Relaxed structures: NbMnFe4

Biaxial strain was applied to NbMnFe4 in the (0001) plane. Positive strain is tensile. The atoms and the rest of the lattice relaxed, so that the only stress is the imposed one.

NbMnFe4 (P-6m2), +1% biaxial strain in the (0001) plane, spin-polarized, relaxed in PBE (VASP):
{"group": "P-6m2", "cell": {"a": 4.803, "c": 7.747}, "sites": [["Fe", "2h", "1/3", "2/3", 0.2517], ["Fe", "3j", 0.5018, 0.0036, 0], ["Fe", "3k", 0.163, 0.326, 0.5], ["Mn", "2g", 0, 0, 0.1859], ["Nb", "2i", "2/3", "1/3", 0.306]]}

NbMnFe4 (P-6m2), +2% biaxial strain in the (0001) plane, spin-polarized, relaxed in PBE (VASP):
{"group": "P-6m2", "cell": {"a": 4.85, "c": 7.706}, "sites": [["Fe", "2h", "1/3", "2/3", 0.2516], ["Fe", "3j", 0.5019, 0.0038, 0], ["Fe", "3k", 0.1628, 0.3256, 0.5], ["Mn", "2g", 0, 0, 0.1859], ["Nb", "2i", "2/3", "1/3", 0.3057]]}

NbMnFe4 (P-6m2), +3% biaxial strain in the (0001) plane, spin-polarized, relaxed in PBE (VASP):
{"group": "P-6m2", "cell": {"a": 4.898, "c": 7.664}, "sites": [["Fe", "2h", "1/3", "2/3", 0.2516], ["Fe", "3j", 0.502, 0.004, 0], ["Fe", "3k", 0.1627, 0.3253, 0.5], ["Mn", "2g", 0, 0, 0.1862], ["Nb", "2i", "2/3", "1/3", 0.3051]]}

NbMnFe4 (P-6m2), +3% biaxial strain in the (0001) plane, other dimensions held, spin-polarized, relaxed in PBE (VASP):
{"group": "P-6m2", "cell": {"a": 4.898, "c": 7.786}, "sites": [["Fe", "2h", "1/3", "2/3", 0.2509], ["Fe", "3j", 0.502, 0.004, 0], ["Fe", "3k", 0.1629, 0.3258, 0.5], ["Mn", "2g", 0, 0, 0.1853], ["Nb", "2i", "2/3", "1/3", 0.3051]]}
